Relaxed structures: KAu2PSe4

Hydrostatic pressure was applied to KAu2PSe4. The atoms and the lattice relaxed at each pressure.

KAu2PSe4 (I222), relaxed in BEEF-vdW (VASP):
{"group": "I222", "cell": {"a": 6.523, "b": 8.59, "c": 8.659}, "sites": [["Au", "4j", 0, 0.5, 0.1774], ["K", "2a", 0, 0, 0], ["P", "2c", 0, 0, 0.5], ["Se", "8k", 0.187, 0.1622, 0.3484]]}

KAu2PSe4 (I222), at 1.5 GPa, relaxed in HSE06 (our DFT code):
{"group": "I222", "cell": {"a": 6.426, "b": 8.052, "c": 8.368}, "sites": [["Au", "4j", 0, 0.5, 0.1784], ["K", "2a", 0, 0, 0], ["P", "2c", 0, 0, 0.5], ["Se", "8k", 0.1874, 0.1692, 0.3468]]}

KAu2PSe4 (I222), at 1.5 GPa, relaxed in PBEsol (our DFT code):
{"group": "I222", "cell": {"a": 6.406, "b": 7.652, "c": 8.201}, "sites": [["Au", "4j", 0, 0.5, 0.1788], ["K", "2a", 0, 0, 0], ["P", "2c", 0, 0, 0.5], ["Se", "8k", 0.1884, 0.181, 0.3437]]}

KAu2PSe4 (I222), at 1.5 GPa, relaxed in r2SCAN (our DFT code):
{"group": "I222", "cell": {"a": 6.431, "b": 7.979, "c": 8.261}, "sites": [["Au", "4j", 0, 0.5, 0.1795], ["K", "2a", 0, 0, 0], ["P", "2c", 0, 0, 0.5], ["Se", "8k", 0.1885, 0.1724, 0.3454]]}

KAu2PSe4 (I222), at 1.5 GPa, relaxed in BEEF-vdW (VASP):
{"group": "I222", "cell": {"a": 6.491, "b": 8.207, "c": 8.364}, "sites": [["Au", "4j", 0, 0.5, 0.1834], ["K", "2a", 0, 0, 0], ["P", "2c", 0, 0, 0.5], ["Se", "8k", 0.1873, 0.1709, 0.3458]]}

KAu2PSe4 (I222), at 3 GPa, relaxed in HSE06 (our DFT code):
{"group": "I222", "cell": {"a": 6.416, "b": 7.829, "c": 8.133}, "sites": [["Au", "4j", 0, 0.5, 0.1832], ["K", "2a", 0, 0, 0], ["P", "2c", 0, 0, 0.5], ["Se", "8k", 0.1878, 0.1747, 0.3449]]}

KAu2PSe4 (I222), at 3 GPa, relaxed in PBEsol (our DFT code):
{"group": "I222", "cell": {"a": 6.4, "b": 7.53, "c": 7.959}, "sites": [["Au", "4j", 0, 0.5, 0.1834], ["K", "2a", 0, 0, 0], ["P", "2c", 0, 0, 0.5], ["Se", "8k", 0.1887, 0.185, 0.3419]]}

KAu2PSe4 (I222), at 3 GPa, relaxed in r2SCAN (our DFT code):
{"group": "I222", "cell": {"a": 6.42, "b": 7.806, "c": 8.035}, "sites": [["Au", "4j", 0, 0.5, 0.1841], ["K", "2a", 0, 0, 0], ["P", "2c", 0, 0, 0.5], ["Se", "8k", 0.1889, 0.177, 0.3436]]}

KAu2PSe4 (I222), at 3 GPa, relaxed in BEEF-vdW (VASP):
{"group": "I222", "cell": {"a": 6.468, "b": 8.031, "c": 8.103}, "sites": [["Au", "4j", 0, 0.5, 0.1887], ["K", "2a", 0, 0, 0], ["P", "2c", 0, 0, 0.5], ["Se", "8k", 0.1879, 0.1756, 0.3438]]}

KAu2PSe4 (I222), at 4.5 GPa, relaxed in HSE06 (our DFT code):
{"group": "I222", "cell": {"a": 6.411, "b": 7.687, "c": 7.931}, "sites": [["Au", "4j", 0, 0.5, 0.1873], ["K", "2a", 0, 0, 0], ["P", "2c", 0, 0, 0.5], ["Se", "8k", 0.1883, 0.1786, 0.3436]]}

KAu2PSe4 (I222), at 4.5 GPa, relaxed in PBEsol (our DFT code):
{"group": "I222", "cell": {"a": 6.429, "b": 7.355, "c": 7.772}, "sites": [["Au", "4j", 0, 0.5, 0.1845], ["K", "2a", 0, 0, 0], ["P", "2c", 0, 0, 0.5], ["Se", "8k", 0.1889, 0.1901, 0.3401]]}

KAu2PSe4 (I222), at 4.5 GPa, relaxed in r2SCAN (our DFT code):
{"group": "I222", "cell": {"a": 6.413, "b": 7.69, "c": 7.842}, "sites": [["Au", "4j", 0, 0.5, 0.1881], ["K", "2a", 0, 0, 0], ["P", "2c", 0, 0, 0.5], ["Se", "8k", 0.1894, 0.1804, 0.3424]]}

KAu2PSe4 (I222), at 4.5 GPa, relaxed in BEEF-vdW (VASP):
{"group": "I222", "cell": {"a": 6.448, "b": 7.872, "c": 7.928}, "sites": [["Au", "4h", 0, 0.1939, 0.5], ["K", "2a", 0, 0, 0], ["P", "2d", 0, 0.5, 0], ["Se", "8k", 0.1887, 0.3423, 0.8211]]}

KAu2PSe4 (I222), at 6 GPa, relaxed in HSE06 (our DFT code):
{"group": "I222", "cell": {"a": 6.408, "b": 7.588, "c": 7.751}, "sites": [["Au", "4j", 0, 0.5, 0.1911], ["K", "2a", 0, 0, 0], ["P", "2c", 0, 0, 0.5], ["Se", "8k", 0.189, 0.1815, 0.3426]]}

KAu2PSe4 (I222), at 6 GPa, relaxed in PBEsol (our DFT code):
{"group": "I222", "cell": {"a": 6.424, "b": 7.312, "c": 7.585}, "sites": [["Au", "4j", 0, 0.5, 0.1883], ["K", "2a", 0, 0, 0], ["P", "2c", 0, 0, 0.5], ["Se", "8k", 0.1897, 0.1922, 0.3391]]}

KAu2PSe4 (I222), at 6 GPa, relaxed in r2SCAN (our DFT code):
{"group": "I222", "cell": {"a": 6.408, "b": 7.605, "c": 7.671}, "sites": [["Au", "4j", 0, 0.5, 0.1918], ["K", "2a", 0, 0, 0], ["P", "2c", 0, 0, 0.5], ["Se", "8k", 0.1901, 0.183, 0.3414]]}

KAu2PSe4 (I222), at 6 GPa, relaxed in BEEF-vdW (VASP):
{"group": "I222", "cell": {"a": 6.429, "b": 7.666, "c": 7.863}, "sites": [["Au", "4h", 0, 0.1989, 0.5], ["K", "2a", 0, 0, 0], ["P", "2d", 0, 0.5, 0], ["Se", "8k", 0.1897, 0.341, 0.8187]]}
